Computed properties of In2Al2PSb3 (R3m)

In2Al2PSb3 was built from In2Al2AsSb3 (R3m; itself made from InSb by substitution) by replacing As by P.

Method
We optimised the atoms and lattice with plane-wave LDA in VASP, keeping the symmetry. For comparison we relaxed it with the machine-learned potential PET-OMAD-S and r2SCAN (VASP).

Computing times, on virtual CPUs of a shared server
Method | k-points | One run
LDA (VASP) | 10×10×10 | 2.6 min on 4 CPUs
r2SCAN (VASP) | 10×10×10 | 2.4 min on 16 CPUs
PET-OMAD-S | n/a | under 1 s on 1 CPU
One run is the wall time to compute the 8-atom cell from scratch, at fixed geometry with those k-points, plus any analysis of its bands, orbitals and charges, which differs between methods.

The density of states is a broadened average over interpolated bands, and can be 20% or more from the value at the Fermi level itself. The formation energy's elemental references include orthorhombic P.

Properties
Property | Method and value
Formation energy (eV/atom) | LDA gives −0.124, PET-OMAD-S gives −0.108
Volume per atom (Å³) | LDA gives 28.81, PET-OMAD-S gives 29.26, r2SCAN gives 29.81
Bulk modulus (GPa) | PET-OMAD-S gives 50
Density of states at E_F (states/eV per atom) | LDA gives 0.05, r2SCAN gives 0.03
Highest phonon at Γ (cm⁻¹) | PET-OMAD-S gives 404

It has no band gap in LDA.

Stability
At 0 K, local-orbital PBE in the program CP2K finds no imaginary vibration at the zone centre.

Structure
The crystal is trigonal (R3m). Its primitive cell in POSCAR format:
In2Al2PSb3
1.0
2.1643 3.7487 0
4.3287 0 0
-2.1643 -1.2496 -14.2048
Al P In Sb
2 1 2 3
Direct
0.9929 0.9929 0.9788
0.257 0.257 0.771
0.3125 0.3125 0.9374
0.7471 0.7471 0.2412
0.5042 0.5042 0.5127
0.0549 0.0549 0.1647
0.812 0.812 0.4359
0.5694 0.5694 0.7083